Relaxed structures: HfZrS4

In HfZrS4, every Zr atom was replaced by Ti, Sn or Pt. Each began in the structure of HfZrS4, and the atoms and the lattice relaxed within its symmetry.

HfTiS4 (P2/m), held on the lattice of HfZrS4, relaxed in PBE+D3(BJ) (VASP):
{"group": "P2/m", "cell": {"a": 5.735, "b": 3.617, "c": 6.262, "beta": 90.02}, "sites": [["Hf", "1a", 0, 0, 0], ["S", "2m", 0.239, 0, 0.6566], ["S", "2n", 0.2453, 0.5, 0.177], ["Ti", "1f", 0, 0.5, 0.5]]}
